Relaxed structures: NbP

The amount of Se in NbP was varied, by putting it in place of one P atom in cells of 36, 20 and 8 atoms. In each cell the atoms and the lattice relaxed.

Se substituting for P in NbP (I41md), 5.56% Se, relaxed in r2SCAN (VASP):
{"group": "Imm2", "cell": {"a": 10.01, "b": 10.022, "c": 11.504}, "sites": [["Nb", "2a", 0, 0, 0.5832], ["Nb", "2b", 0, 0.5, 0.8338], ["Nb", "4c", 0.1662, 0.5, 0.0836], ["Nb", "4c", 0.1667, 0, 0.3333], ["Nb", "4d", 0, 0.1668, 0.833], ["Nb", "4d", 0, 0.3304, 0.5858], ["Nb", "8e", 0.1671, 0.1661, 0.0829], ["Nb", "8e", 0.1696, 0.3297, 0.3315], ["P", "2a", 0, 0, 0.1661], ["P", "4c", 0.1661, 0.5, 0.6673], ["P", "4c", 0.1665, 0, 0.9153], ["P", "4d", 0, 0.1664, 0.4163], ["P", "4d", 0, 0.3319, 0.1658], ["P", "8e", 0.1659, 0.3337, 0.9168], ["P", "8e", 0.1667, 0.1664, 0.6658], ["Se", "2b", 0, 0.5, 0.4154]]}

Se substituting for P in NbP (I41md), 5.56% Se, relaxed in PBEsol (GPAW):
{"group": "Imm2", "cell": {"a": 9.948, "b": 9.96, "c": 11.368}, "sites": [["Nb", "2a", 0, 0, 0.5834], ["Nb", "2b", 0, 0.5, 0.834], ["Nb", "4c", 0.1662, 0.5, 0.0839], ["Nb", "4c", 0.1668, 0, 0.3335], ["Nb", "4d", 0, 0.1669, 0.8331], ["Nb", "4d", 0, 0.3309, 0.5857], ["Nb", "8e", 0.1672, 0.1661, 0.0831], ["Nb", "8e", 0.1693, 0.33, 0.3318], ["P", "2a", 0, 0, 0.166], ["P", "4c", 0.1661, 0.5, 0.6672], ["P", "4c", 0.1664, 0, 0.9151], ["P", "4d", 0, 0.1664, 0.4162], ["P", "4d", 0, 0.3317, 0.1655], ["P", "8e", 0.1659, 0.3338, 0.9166], ["P", "8e", 0.1666, 0.1664, 0.6656], ["Se", "2b", 0, 0.5, 0.4151]]}

Se substituting for P in NbP (I41md), 10% Se, relaxed in r2SCAN (VASP):
20
Lattice="-6.7128 3.3434 0 -3.3557 -6.6855 0 5.0342 1.671 5.7358" pbc="T T T"
Se -6.712 -3.342 0.944
P -6.719 -0.008 0.943
P -3.349 0.008 0.943
P -3.358 -3.331 0.955
P 0.002 -0.012 0.955
Nb -5.005 -3.342 2.904
Nb -1.677 -3.342 2.872
Nb -5.034 0 2.867
Nb -1.679 -0.001 2.872
Nb 1.649 -0.001 2.904
P 0.005 -5.016 3.818
P -3.357 -1.669 3.816
P 0.001 -1.674 3.816
P -3.361 1.673 3.818
P 0 1.671 3.809
Nb 0.038 -3.37 5.717
Nb -3.394 0.027 5.717
Nb 0.031 0.029 5.716
Nb 3.356 0 5.733
Nb -0.031 3.314 5.716

Se substituting for P in NbP (I41md), 10% Se, relaxed in PBEsol (GPAW):
20
Lattice="-6.6714 3.3233 0 -3.3352 -6.6456 0 5.0033 1.6612 5.6626" pbc="T T T"
Nb -1.668 -1.661 0.001
Se -6.671 -3.323 0.927
P -3.338 -3.311 0.941
P -6.679 -0.008 0.929
P -3.328 0.008 0.929
P 0.002 -0.012 0.941
Nb -1.667 -3.322 2.84
Nb -5.003 0 2.832
Nb -1.669 0 2.84
Nb -4.98 -3.322 2.866
Nb 1.645 0 2.866
P 0.005 -4.986 3.767
P -3.338 -1.659 3.763
P 0.002 -1.664 3.763
P -3.34 1.663 3.767
P 0 1.661 3.756
Nb 0.036 -3.346 5.649
Nb -3.371 0.023 5.649
Nb 0.028 0.026 5.647
Nb -0.028 3.297 5.647

Se substituting for P in NbP (I41md), 25% Se, relaxed in r2SCAN (VASP):
8
Lattice="-3.3719 3.357 0 -3.3723 -3.3573 0 1.6862 1.6787 5.7775" pbc="T T T"
P -3.372 0 0.944
Se 0 0 0.965
Nb -5.018 0.004 2.932
Nb -1.727 -0.005 2.932
P -3.369 1.689 3.845
P -0.003 1.668 3.845
Nb -3.372 0 5.73
Nb 0 0 5.737

Se substituting for P in NbP (I41md), 25% Se, relaxed in PBEsol (GPAW):
8
Lattice="-3.3489 3.3365 0 -3.3489 -3.3365 0 1.6744 1.6682 5.7007" pbc="T T T"
P -3.349 0 0.93
Se 0 0 0.951
Nb -4.988 0.005 2.889
Nb -1.71 -0.005 2.889
P -3.344 1.679 3.789
P -0.005 1.657 3.789
Nb -3.349 0 5.664
Nb 0 0 5.671

Se substituting for P in NbP (I41md), 25% Se, relaxed in LDA (Quantum ESPRESSO):
8
Lattice="-3.3327 3.3191 0 -3.3328 -3.3192 0 1.6664 1.6596 5.672" pbc="T T T"
P -3.333 0 0.926
Se 0 0 0.946
Nb -4.964 0.005 2.874
Nb -1.701 -0.005 2.874
P -0.005 1.649 3.769
P -3.328 1.671 3.769
Nb -3.333 0 5.637
Nb 0 0 5.643
